Relaxed structures: W

In pure W, every W atom was replaced by Ti, Fe or Mo. Each began in the structure of W, and the atoms and the lattice relaxed within its symmetry.

Ti (Im-3m), spin-polarized, unstable to distortion according to a learned potential, relaxed in r2SCAN:
{"group": "Im-3m", "cell": {"a": 3.294}, "sites": [["Ti", "2a", 0, 0, 0]]}
